Relaxed structures: Pb3S2Se

Films of Pb3S2Se with (010) faces were cut to different thicknesses. Each has the bulk's composition, and bare surfaces. Indices refer to the conventional cell of the ordered crystal (C2/c). On the cubic axes of the simpler crystal in which S and Se aren't told apart, (010) is of the type {110}. The in-plane lattice was held at the bulk's, and all atoms relaxed.

Pb3S2Se (C2/c), relaxed in r2SCAN:
{"group": "C2/c", "cell": {"a": 7.396, "b": 12.834, "c": 7.401, "beta": 109.51}, "sites": [["Pb", "4d", 0.25, 0.25, 0.5], ["Pb", "8f", 0.2414, 0.0866, 0.0022], ["S", "4e", 0, 0.0846, 0.25], ["S", "4e", 0, 0.2536, 0.75], ["Se", "4e", 0, 0.4193, 0.25]]}

The (010) surface of Pb3S2Se (C2/c), 6.3 Å film, relaxed in r2SCAN:
12
Lattice="7.4009 0.0002 0 -2.4702 6.9714 0 0 0 17.2998" pbc="T T F"
Se 0.615 3.486 6.532
S 5.551 0 6.682
Pb 3.171 1.68 6.66
Pb 5.46 5.291 6.66
S 1.85 0 8.65
Pb -0.618 1.743 8.65
S 4.316 3.486 8.65
Pb 1.848 5.229 8.65
Pb 2.995 1.805 10.639
S 0.615 3.486 10.618
Pb -1.765 5.166 10.639
Se 5.551 0 10.768

The (010) surface of Pb3S2Se (C2/c), 6.3 Å film, relaxed in PBEsol:
12
Lattice="7.3124 0.0001 0 -2.4407 6.8893 0 0 0 17.2998" pbc="T T F"
Se 0.608 3.445 6.55
S 5.484 0 6.7
Pb 3.124 1.668 6.682
Pb 5.404 5.221 6.682
S 1.828 0 8.649
Pb -0.61 1.722 8.65
Pb 1.826 5.167 8.65
S 4.264 3.445 8.65
Pb 2.968 1.777 10.618
S 0.608 3.445 10.599
Pb -1.753 5.113 10.618
Se 5.484 0 10.749

The (010) surface of Pb3S2Se (C2/c), 12.7 Å film, relaxed in r2SCAN:
24
Lattice="7.4009 0.0002 0 -2.4702 6.9714 0 0 0 23.6389" pbc="T T F"
Pb 3.133 1.706 6.438
Se 0.615 3.486 6.394
Pb 5.499 5.266 6.438
S 5.551 0 6.66
S 1.85 0 8.183
S 4.316 3.486 8.181
Pb -0.604 1.754 8.353
Pb 1.835 5.218 8.353
Pb 3.055 1.801 10.787
Pb -1.824 5.171 10.787
Se 5.551 0 10.925
S 0.615 3.486 11.037
S 4.316 3.486 12.602
Se 1.85 0 12.714
Pb 6.755 1.801 12.851
Pb 1.876 5.171 12.851
Pb 3.096 1.754 15.286
Pb 5.535 5.218 15.286
S 5.551 0 15.456
S 0.615 3.486 15.458
S 1.85 0 16.979
Pb -0.568 1.705 17.201
Se 4.316 3.486 17.245
Pb 1.798 5.266 17.201

The (010) surface of Pb3S2Se (C2/c), 12.7 Å film, relaxed in PBEsol:
24
Lattice="7.3124 0.0001 0 -2.4407 6.8893 0 0 0 23.6389" pbc="T T F"
Se 0.608 3.445 6.474
Pb 3.094 1.679 6.609
Pb 5.434 5.21 6.609
S 5.484 0 6.733
S 1.828 0 8.383
S 4.264 3.445 8.363
Pb -0.594 1.739 8.456
Pb 1.81 5.15 8.456
Pb 3.023 1.783 10.811
Pb -1.807 5.107 10.811
Se 5.484 0 10.887
S 0.608 3.445 10.965
S 4.264 3.445 12.674
Se 1.828 0 12.752
Pb 6.679 1.783 12.828
Pb 1.849 5.107 12.828
Pb 3.062 1.739 15.183
Pb 5.466 5.15 15.183
S 5.484 0 15.256
S 0.608 3.445 15.276
S 1.828 0 16.906
Pb -0.562 1.679 17.03
Pb 1.778 5.21 17.03
Se 4.264 3.445 17.165

The (010) surface of Pb3S2Se (C2/c), 19.0 Å film, relaxed in r2SCAN:
36
Lattice="7.4009 0.0002 0 -2.4702 6.9714 0 0 0 29.978" pbc="T T F"
Se 0.615 3.486 6.371
Pb 3.13 1.695 6.543
Pb 5.501 5.277 6.543
S 5.551 0 6.624
S 4.316 3.486 8.32
S 1.85 0 8.357
Pb -0.603 1.755 8.376
Pb 1.833 5.217 8.376
Pb 3.059 1.822 10.75
Pb 5.572 5.15 10.75
Se 5.551 0 10.77
S 0.615 3.486 10.838
Se 1.85 0 12.778
Pb 6.758 1.792 12.847
S 4.316 3.486 12.802
Pb 1.873 5.179 12.847
S 5.551 0 14.973
Pb 3.083 1.743 14.989
S 0.615 3.486 15.005
Pb -1.853 5.229 14.989
Pb -0.592 1.694 17.131
Pb 1.822 5.278 17.131
S 1.85 0 17.176
Se 4.316 3.486 17.2
S 5.551 0 19.14
Pb 3.107 1.664 19.228
Se 0.615 3.486 19.208
Pb -1.876 5.307 19.228
Pb 6.769 1.731 21.602
S 4.316 3.486 21.622
Pb 1.862 5.241 21.602
S 1.85 0 21.658
Pb 3.036 1.791 23.435
S 0.615 3.486 23.354
Pb -1.805 5.181 23.435
Se 5.551 0 23.607

The (010) surface of Pb3S2Se (C2/c), 19.0 Å film, relaxed in PBEsol:
36
Lattice="7.3124 0.0001 0 -2.4407 6.8893 0 0 0 29.978" pbc="T T F"
Se 0.608 3.445 6.476
S 5.484 0 6.724
Pb 3.093 1.667 6.686
Pb 5.435 5.222 6.686
S 1.828 0 8.519
Pb -0.592 1.742 8.495
S 4.264 3.445 8.463
Pb 1.808 5.148 8.495
Se 5.484 0 10.813
Pb 3.026 1.799 10.793
Pb 5.502 5.091 10.793
S 0.608 3.445 10.862
Se 1.828 0 12.814
Pb 6.677 1.775 12.883
S 4.264 3.445 12.85
Pb 1.851 5.114 12.883
S 5.484 0 14.966
Pb 3.046 1.722 14.989
S 0.608 3.445 15.012
Pb -1.831 5.167 14.989
S 1.828 0 17.128
Pb -0.585 1.67 17.096
Pb 1.8 5.22 17.096
Se 4.264 3.445 17.164
S 5.484 0 19.116
Pb 3.066 1.646 19.185
Se 0.608 3.445 19.165
Pb -1.85 5.243 19.185
S 1.828 0 21.515
Pb 6.684 1.703 21.483
S 4.264 3.445 21.459
Pb 1.844 5.186 21.483
Pb 2.999 1.777 23.292
S 0.608 3.445 23.254
Pb -1.784 5.112 23.292
Se 5.484 0 23.502
